Relaxed structures: CsKSe

In CsKSe, every Se atom was replaced by S or Te. Each began in the structure of CsKSe, and the atoms and the lattice relaxed within its symmetry.

CsKSe (R-3m), relaxed in r2SCAN+D4 (our DFT code):
{"group": "R-3m", "cell": {"a": 5.636, "c": 28.454}, "sites": [["Cs", "6c", 0, 0, 0.1246], ["K", "6c", 0, 0, 0.3721], ["Se", "6c", 0, 0, 0.2573]]}

CsKSe (R-3m), relaxed in LDA (CP2K):
{"group": "R-3m", "cell": {"a": 5.484, "c": 27.704}, "sites": [["Cs", "6c", 0, 0, 0.1243], ["K", "6c", 0, 0, 0.372], ["Se", "6c", 0, 0, 0.2571]]}

CsKS (R-3m), relaxed in r2SCAN (our DFT code):
{"group": "R-3m", "cell": {"a": 5.461, "c": 27.617}, "sites": [["Cs", "6c", 0, 0, 0.1236], ["K", "6c", 0, 0, 0.3718], ["S", "6c", 0, 0, 0.2578]]}

CsKS (R-3m), relaxed in PBEsol (our DFT code):
{"group": "R-3m", "cell": {"a": 5.387, "c": 27.171}, "sites": [["Cs", "6c", 0, 0, 0.124], ["K", "6c", 0, 0, 0.372], ["S", "6c", 0, 0, 0.257]]}

CsKS (R-3m), relaxed in LDA (CP2K):
{"group": "R-3m", "cell": {"a": 5.287, "c": 26.778}, "sites": [["Cs", "6c", 0, 0, 0.1239], ["K", "6c", 0, 0, 0.3718], ["S", "6c", 0, 0, 0.2574]]}

CsKTe (R-3m), relaxed in PBEsol (our DFT code):
{"group": "R-3m", "cell": {"a": 5.931, "c": 29.711}, "sites": [["Cs", "6c", 0, 0, 0.1252], ["K", "6c", 0, 0, 0.3727], ["Te", "6c", 0, 0, 0.2561]]}

CsKTe (R-3m), relaxed in r2SCAN+D4 (our DFT code):
{"group": "R-3m", "cell": {"a": 5.989, "c": 30.168}, "sites": [["Cs", "6c", 0, 0, 0.1256], ["K", "6c", 0, 0, 0.3725], ["Te", "6c", 0, 0, 0.2568]]}

CsKTe (R-3m), relaxed in LDA (CP2K):
{"group": "R-3m", "cell": {"a": 5.848, "c": 29.29}, "sites": [["Cs", "6c", 0, 0, 0.1249], ["K", "6c", 0, 0, 0.3727], ["Te", "6c", 0, 0, 0.2565]]}

CsKS (R-3m), held on the lattice of CsKSe, relaxed in r2SCAN (our DFT code):
{"group": "R-3m", "cell": {"a": 5.658, "c": 28.539}, "sites": [["Cs", "6c", 0, 0, 0.1214], ["K", "6c", 0, 0, 0.3706], ["S", "6c", 0, 0, 0.2581]]}

CsKS (R-3m), held on the lattice of CsKSe, relaxed in PBEsol (our DFT code):
{"group": "R-3m", "cell": {"a": 5.585, "c": 28.079}, "sites": [["Cs", "6c", 0, 0, 0.1217], ["K", "6c", 0, 0, 0.3708], ["S", "6c", 0, 0, 0.2574]]}

CsKS (R-3m), held on the lattice of CsKSe, relaxed in LDA (CP2K):
{"group": "R-3m", "cell": {"a": 5.484, "c": 27.704}, "sites": [["Cs", "6c", 0, 0, 0.1214], ["K", "6c", 0, 0, 0.3706], ["S", "6c", 0, 0, 0.2576]]}
